Computed properties of Tl2HSBr (P21/m)

The starting structure is a calculated one, made by putting other elements into a structure from the Materials Project or the Crystallography Open Database and relaxing it with the learned potential PET-OMat.

Method
r2SCAN: meta-GGA DFT (our DFT code), gave the structure
HSE06: hybrid DFT (our DFT code), relaxed for itself
PBEsol: plane-wave DFT (our DFT code), relaxed for itself

Computing times, on virtual CPUs of a shared AMD EPYC server
Method | k-points | One run
r2SCAN (our DFT code) | 4×6×3 | 69 s on 1 CPU
r2SCAN (VASP) | 4×6×3 | not given
PBEsol (our DFT code) | 4×6×3 | 33 s on 1 CPU
r2SCAN+rVV10+SOC (our DFT code) | 4×6×3 | 54 s on 2 CPUs
HSE06 (our DFT code) | 4×6×3 | 76 s on 2 CPUs
HSEsol (VASP) | 2×3×2 | not given
One run is the wall time to compute the 10-atom cell from scratch, at fixed geometry with those k-points, plus any analysis of its bands, orbitals and charges, which differs between methods.

Spin-orbit coupling is left out of the properties listed below, though the crystal holds Tl. The formation energy's elemental references include the Br2 molecule and the S8 molecule.

Structure
data_Tl2HSBr
_symmetry_space_group_name_H-M 'P21/m'
_symmetry_Int_Tables_number 11
_cell_length_a 6.607
_cell_length_b 4.662
_cell_length_c 9.396
_cell_angle_alpha 90
_cell_angle_beta 110.13
_cell_angle_gamma 90
loop_
_atom_site_label
_atom_site_fract_x
_atom_site_fract_y
_atom_site_fract_z
H1 0.4297 0.25 0.2294
S1 0.2138 0.25 0.1934
Br1 0.2444 0.25 0.7006
Tl1 0.2554 0.75 0.4298
Tl2 0.7177 0.25 0.0015

Properties
Property | r2SCAN | HSE06 | PBEsol
Band gap (eV) | 2.13 | 2.48 | 1.49
Formation energy (eV/atom) | −0.615 | −0.548 | −0.498
Volume per atom (Å³) | 27.17 | 29.18 | 25.30
Bulk modulus (GPa) | n/a | n/a | 18

In r2SCAN the gap is indirect; the valence edge is mainly S p, Tl s and Br p; the conduction edge is mainly Tl p. The machine-learned potential SevenNet-l3i5 has no result, as it relaxes the parent to another structure.

Stability
At 0 K, PBEsol finds no imaginary vibration at the zone centre.